Relaxed structures: Ti3Mo5N8

The amount of H in Ti3Mo5N8 was varied, by putting it in place of one N atom (site 4 of 4) in cells of 32 and 16 atoms. In each cell the atoms and the lattice relaxed.

H substituting for N (site 4 of 4) in Ti3Mo5N8 (Pmm2), 6.25% H, relaxed in r2SCAN (VASP):
32
Lattice="-4.9371 -0.0011 2.8727 -4.9371 -0.0011 -2.8727 -0.0025 -11.1631 0" pbc="T T T"
N -5.73 -6.919 -1.458
N -4.138 -9.76 -1.434
Mo -7.339 -8.399 -1.438
Mo -2.445 -5.581 -1.418
N -5.728 -4.17 -1.42
Mo -7.402 -2.771 -1.381
N -4.125 -1.363 -1.44
Ti -2.5 -0.003 -1.438
Mo -9.873 -11.16 0
Mo -4.93 -11.151 0
N -6.626 -9.808 0
N -1.671 -9.786 0
Ti -5.059 -8.368 0
Ti -0.082 -8.415 0
H -8.148 -7.282 0
N -3.282 -6.924 0
Mo -4.927 -5.556 0
Mo -0.003 -5.548 0
N -8.225 -4.274 0
N -3.299 -4.184 0
Ti -9.87 -2.758 0
Ti -4.951 -2.756 0
N -6.596 -1.353 0
N -1.669 -1.39 0
N -4.138 -9.76 1.434
Mo -7.339 -8.399 1.438
Mo -2.445 -5.581 1.418
N -5.728 -4.17 1.42
Mo -7.402 -2.771 1.381
N -4.125 -1.363 1.44
Ti -2.5 -0.003 1.438
N -5.73 -6.919 1.458

H substituting for N (site 4 of 4) in Ti3Mo5N8 (Pmm2), 6.25% H, relaxed in PBE (VASP):
32
Lattice="-4.9512 0.0011 2.8705 -4.9512 0.0011 -2.8705 0.0024 -11.2052 0" pbc="T T T"
N -5.757 -6.951 -1.452
N -4.135 -9.813 -1.434
Mo -7.387 -8.431 -1.448
Mo -2.456 -5.597 -1.425
N -5.757 -4.192 -1.421
Mo -7.421 -2.772 -1.412
N -4.129 -1.363 -1.438
Ti -2.498 0 -1.439
Mo -9.89 -11.199 0
Mo -4.939 -11.193 0
N -6.63 -9.821 0
N -1.662 -9.815 0
Ti -4.983 -8.391 0
Ti -0.068 -8.441 0
H -8.17 -7.293 0
N -3.295 -6.946 0
Mo -4.952 -5.576 0
Mo -0.009 -5.57 0
N -8.251 -4.279 0
N -3.316 -4.208 0
Ti -4.957 -2.767 0
Ti -0.008 -2.77 0
N -6.617 -1.362 0
N -1.667 -1.383 0
N -4.135 -9.813 1.434
Mo -7.387 -8.431 1.448
Mo -2.456 -5.597 1.425
N -5.757 -4.192 1.421
Mo -7.421 -2.772 1.412
N -4.129 -1.363 1.438
Ti -2.498 0 1.439
N -5.757 -6.951 1.452

H substituting for N (site 4 of 4) in Ti3Mo5N8 (Pmm2), 12.5% H, relaxed in r2SCAN (VASP):
16
Lattice="0 0 2.8613 -4.9437 0.0048 0 0.011 -11.1729 0" pbc="T T T"
Mo -4.916 -11.151 0
N -1.649 -9.781 0
Ti -0.083 -8.393 0
H -3.178 -7.232 0
Mo -0.023 -5.522 0
N -3.303 -4.232 0
Ti -0.01 -2.743 0
N -1.663 -1.36 0
Ti -2.483 -11.167 1.431
N -4.123 -9.754 1.431
Mo -2.404 -8.407 1.431
N -0.809 -6.916 1.431
Mo -2.485 -5.595 1.431
N -0.806 -4.153 1.431
Mo -2.45 -2.767 1.431
N -4.121 -1.348 1.431

H substituting for N (site 4 of 4) in Ti3Mo5N8 (Pmm2), 12.5% H, relaxed in PBE (VASP):
16
Lattice="0 0 2.8643 -4.9595 0.014 0 0.0318 -11.2063 0" pbc="T T T"
Mo -4.904 -11.175 0
N -1.621 -9.801 0
Ti -0.04 -8.406 0
H -3.159 -7.249 0
Mo -0.037 -5.535 0
N -3.318 -4.245 0
Ti -0.003 -2.751 0
N -1.664 -1.364 0
Ti -2.461 -11.197 1.432
N -4.103 -9.785 1.432
Mo -2.392 -8.438 1.432
N -0.818 -6.931 1.432
Mo -2.496 -5.607 1.432
N -0.823 -4.167 1.432
Mo -2.463 -2.769 1.432
N -4.127 -1.339 1.432
